Relaxed structures: TiIrAl2

The outermost plane of Al on both faces of a (100) film of TiIrAl2 was replaced by Si, Ge or Pt. The film has 16 atoms in its cell. They relaxed, at the in-plane lattice that an earlier step gave it.

A (100) film of TiIrAl2, about 8 Å thick, relaxed in PBEsol:
16
Lattice="7.7008 0 0 0 3.8852 0 0 0 18.8292" pbc="T T F"
Al 7.39 1.943 6.405
Al 2.015 0 6.455
Ti 4.031 1.943 6.497
Ir 5.736 0 6.782
Ir 2.013 1.943 8.212
Ti 7.665 0 8.367
Al 3.892 0 8.505
Al 5.762 1.943 8.661
Al 1.912 0 10.168
Al 0.042 1.943 10.324
Ti 3.814 1.943 10.462
Ir 5.864 0 10.617
Ir 1.885 1.943 12.047
Ti 0.181 0 12.332
Al 3.539 0 12.424
Al 5.866 1.943 12.374

A (100) film of TiIrAl2, about 8 Å thick, with Si for the outermost Al, relaxed in PBEsol:
16
Lattice="7.7008 0 0 0 3.8852 0 0 0 19.0189" pbc="T T F"
Si 6.787 1.943 6.431
Ti 3.955 1.943 6.51
Ir 5.457 0 6.85
Si 2.349 0 6.978
Ti 0.055 0 8.009
Ir 2.379 1.943 8.584
Al 5.757 1.943 8.74
Al 4.065 0 8.947
Al 0.214 1.943 10.072
Al 1.907 0 10.279
Ir 6.229 0 10.435
Ti 3.905 1.943 11.01
Si 6.199 1.943 12.041
Ir 1.606 1.943 12.169
Ti 0.105 0 12.509
Si 2.937 0 12.588

A (100) film of TiIrAl2, about 8 Å thick, with Ge for the outermost Al, relaxed in PBEsol:
16
Lattice="7.7008 0 0 0 3.8852 0 0 0 19.0189" pbc="T T F"
Ge 6.987 1.943 6.358
Ti 3.961 1.943 6.563
Ge 2.207 0 6.744
Ir 5.496 0 6.855
Ti 0.051 0 8.124
Ir 2.333 1.943 8.611
Al 5.765 1.943 8.713
Al 4.003 0 8.836
Al 0.153 1.943 10.183
Al 1.915 0 10.305
Ir 6.184 0 10.408
Ti 3.902 1.943 10.894
Ir 1.645 1.943 12.164
Ge 6.057 1.943 12.275
Ti 0.111 0 12.456
Ge 3.137 0 12.661

A (100) film of TiIrAl2, about 8 Å thick, with Pt for the outermost Al, relaxed in PBEsol:
16
Lattice="7.7008 0 0 0 3.8852 0 0 0 19.0189" pbc="T T F"
Ti 3.768 1.943 6.476
Pt 2.063 0 6.732
Pt 7.676 1.943 6.726
Ir 5.456 0 6.8
Ti 0.083 0 8.307
Al 5.752 1.943 8.428
Al 3.833 0 8.607
Ir 2.173 1.943 8.813
Ir 6.023 0 10.206
Al 7.683 1.943 10.412
Al 1.902 0 10.591
Ti 3.933 1.943 10.712
Ir 1.605 1.943 12.219
Pt 3.825 0 12.293
Pt 5.913 1.943 12.287
Ti 7.619 0 12.543
